Crystal record: Sc2TiSiO7 (Cm)

Sc2TiSiO7 was derived from Sc2Si2O7 (C2/m) by replacing 50% of the Si by Ti in an ordered pattern.

Structure relaxed by PBEsol in the program VASP. Also run on that structure: G0W0@PBEsol (VASP). Relaxed separately: PBE+U (Quantum ESPRESSO; U = 2 eV on Ti 3d with ortho-atomic projectors).

Computing times, on virtual CPUs of a shared server
Method | k-points | One run
PBEsol (VASP) | 5×5×6 | not given
PBE+U (Quantum ESPRESSO) | 5×5×6 | 2.2 min on 4 CPUs
LAK (VASP) | 5×5×6 | not given
HSE03 (VASP) | 3×3×3 | not given
G0W0@PBEsol (VASP) | 2×2×3 | not given
One run is the wall time to compute the 11-atom cell from scratch, at fixed geometry with those k-points, plus any analysis of its bands, orbitals and charges, which differs between methods.

The G0W0@PBEsol k-mesh misses a band edge, which was reached by a step of 0.11 eV along the PBEsol bands.

Property | Method and value
Band gap (eV) | PBEsol gives 4.09, G0W0@PBEsol gives 6.48
Formation energy (eV/atom) | PBEsol gives −3.320
Volume per atom (Å³) | PBEsol gives 12.23, PBE+U gives 12.59
Mean static permittivity | PBEsol gives 12.2
Long-wavelength refractive index | PBEsol gives 2.03

In PBEsol the gap is indirect; the valence edge is mainly O p; the conduction edge is mainly Ti d.

At 0 K, PBEsol finds no imaginary vibration at the zone centre. Its PBEsol energy of mixing from Sc2Si2O7 and Sc2Ti2O7 in the C2/m structure is +8 meV/atom.

The crystal is monoclinic (Cm). Its primitive cell in POSCAR format:
Sc2TiSiO7
1.0
3.2012 -4.3349 0.0021
3.2012 4.3349 0.0021
-1.0113 0 4.848
O Ti Si Sc
7 1 1 2
Direct
0.9247 0.6118 0.7825
0.4173 0.0636 0.1998
0.0636 0.4173 0.1998
0.6118 0.9247 0.7825
0.9874 0.9874 0.473
0.5772 0.5772 0.3085
0.4016 0.4016 0.7618
0.2526 0.2526 0.4032
0.7685 0.7685 0.5929
0.306 0.6894 0.998
0.6894 0.306 0.998